Monoclinic NaSr2AcTe3Se from first principles

This crystal was modelled from NaSr2AcTe4 (P2/m) by replacing 25% of the Te by Se in an ordered pattern.

How was it computed?
We optimised the atoms and lattice with plane-wave HSE06 in our DFT code, keeping the symmetry. For comparison we relaxed it with r2SCAN (our DFT code) and the machine-learned potential MACE-MPA-0.

Computing times, on virtual CPUs of a shared AMD EPYC server
Method | k-points | One run
HSE06 (our DFT code) | 2×4×2 | 1.7 min on 2 CPUs
r2SCAN (our DFT code) | 4×6×4 | 2.9 min on 1 CPU
mBJ (VASP) | 4×6×4 | not given
MACE-MPA-0 | n/a | under 1 s on 1 CPU
One run is the wall time to compute the 8-atom cell from scratch, at fixed geometry with those k-points, plus any analysis of its bands, orbitals and charges, which differs between methods. Semilocal runs correct the energies, forces and stresses of HSE06 (our DFT code) for a coarse k-mesh, and a single run's time leaves them out.

Spin-orbit coupling is left out of the properties listed below, though the crystal holds Ac and Te. The HSE06 k-mesh is coarse, which can put its gap about 0.05 eV off.

Where are the atoms?
data_NaSr2AcTe3Se
_symmetry_space_group_name_H-M 'Pm'
_symmetry_Int_Tables_number 6
_cell_length_a 8.033
_cell_length_b 4.638
_cell_length_c 8.074
_cell_angle_alpha 90
_cell_angle_beta 109.87
_cell_angle_gamma 90
loop_
_atom_site_label
_atom_site_fract_x
_atom_site_fract_y
_atom_site_fract_z
Na1 0.0005 0 0.9974
Sr1 0.0088 0.5 0.5109
Sr2 0.4959 0 0.5025
Se1 0.2618 0 0.7511
Te1 0.7479 0 0.2486
Te2 0.245 0.5 0.2452
Te3 0.7523 0.5 0.7547
Ac1 0.4877 0.5 0.9896

What is known of its stability?
At 0 K, HSE06 finds no imaginary vibration at the zone centre. Its HSE06 energy of mixing from NaSr2AcTe4 and NaSr2AcSe4 in the P2/m structure is +5 meV/atom.

What does the calculation predict?
Property | HSE06 | r2SCAN | MACE-MPA-0
Band gap (eV) | 2.01 | 1.68 | n/a
Formation energy (eV/atom) | −1.843 | −1.920 | −1.655
Volume per atom (Å³) | 35.36 | 35.54 | 35.71
Bulk modulus (GPa) | n/a | n/a | 33

In HSE06 the gap is direct. LDA in the program VASP disagrees on the band gap, giving 1.02 eV. PBEsol in our DFT code disagrees on the band gap, giving 1.16 eV.